Relaxed structures: Ca2CuO3

Films of Ca2CuO3 with (001) faces were cut to different thicknesses. Each has the bulk's composition, and bare surfaces. The in-plane lattice was held at the bulk's, and all atoms relaxed.

The (001) surface of Ca2CuO3 (Immm), 6.0 Å film, relaxed in LDA (SIESTA):
6
Lattice="3.7402 0 0 0 3.1842 0 0 0 16.861" pbc="T T F"
O 0 1.592 6.509
Ca 1.87 0 6.665
Cu 0 1.592 8.431
O 1.87 1.592 8.431
Ca 1.87 0 10.196
O 0 1.592 10.352

The (001) surface of Ca2CuO3 (Immm), 12.0 Å film, relaxed in LDA (SIESTA):
12
Lattice="3.7402 0 0 0 3.1842 0 0 0 22.8792" pbc="T T F"
O 0 1.592 6.532
Ca 1.87 0 6.692
Cu 0 1.592 8.448
O 1.87 1.592 8.435
Ca 1.87 0 10.242
O 0 1.592 10.375
O 1.87 0 12.505
Ca 0 1.592 12.638
O 0 0 14.444
Cu 1.87 0 14.432
Ca 0 1.592 16.187
O 1.87 0 16.347

The (001) surface of Ca2CuO3 (Immm), 18.1 Å film, relaxed in LDA (SIESTA):
18
Lattice="3.7402 0 0 0 3.1842 0 0 0 28.8974" pbc="T T F"
O 0 1.592 6.558
Ca 1.87 0 6.717
Cu 0 1.592 8.472
O 1.87 1.592 8.459
Ca 1.87 0 10.267
O 0 1.592 10.395
O 1.87 0 12.526
Ca 0 1.592 12.666
O 0 0 14.449
Cu 1.87 0 14.449
Ca 0 1.592 16.231
O 1.87 0 16.371
O 0 1.592 18.502
Ca 1.87 0 18.63
Cu 0 1.592 20.425
O 1.87 1.592 20.438
Ca 1.87 0 22.181
O 0 1.592 22.34
